Crystal record: InBGa4Al6Sb12 (Cm)

InBGa4Al6Sb12 was built from InGa2Al3As6 (Cm; itself made from AlAs by substitution) by replacing As by Sb, then replacing 50% of the In by B in an ordered pattern.

How was it computed?
VASP relaxed the cell in PBEsol, with PBE PAW potentials (B, Al, Ga_d, In_d, Sb), a 520 eV cutoff, Gaussian smearing of 0.02 eV. That geometry also served for the hybrid HSE06@PBE (GPAW).

Computing times, on virtual CPUs of a shared server
Method | k-points | One run
PBEsol (VASP) | 3×2×2 | not given
TPSS (VASP) | 3×2×2 | not given
HSE06@PBE (GPAW) | 2×1×1 | 87 s on 6 CPUs
One run is the wall time to compute the 24-atom cell from scratch, at fixed geometry with those k-points, plus any analysis of its bands, orbitals and charges, which differs between methods.

Where are the atoms?
The crystal is monoclinic, Cm (No. 8), with a = 14.303 Å, b = 12.967 Å, c = 7.449 Å, β = 100.3°. Its sites are Al 4b (0.4991, 0.3393, 0.167), 4b (0.0014, 0.3262, 0.665), 2a (0.7578, 0, 0.917), 2a (0.2406, 0, 0.420); Ga 4b (0.2584, 0.3348, 0.425), 4b (0.2420, 0.1630, 0.909); Sb 4b (0.3098, 0.3278, 0.103), 4b (0.3133, 0.1648, 0.606), 2a (0.5692, 0, 0.834), 2a (0.0508, 0, 0.390), 4b (0.0707, 0.3253, 0.357), 4b (0.0533, 0.1466, 0.838), 2a (0.8334, 0, 0.612), 2a (0.3025, 0, 0.104); B 2a (0.9988, 0, 0.668); In 2a (0.5009, 0, 0.163).

What does the calculation predict?
Property | PBEsol | HSE06@PBE
Band gap (eV) | 0.64 | 1.35
Formation energy (eV/atom) | −0.035 | n/a
Volume per atom (Å³) | 28.32 | n/a

In PBEsol the gap is direct in this ordered cell; the valence edge is mainly Sb p; the conduction edge is mainly Ga s and Sb s.

What is known of its stability?
At 0 K, the machine-learned potential PET-OMAD-S finds no imaginary vibration in a supercell of 48 atoms. Its PBEsol energy of mixing from InGa2Al3Sb6 and BGa2Al3Sb6 in the Cm structure is +3 meV/atom.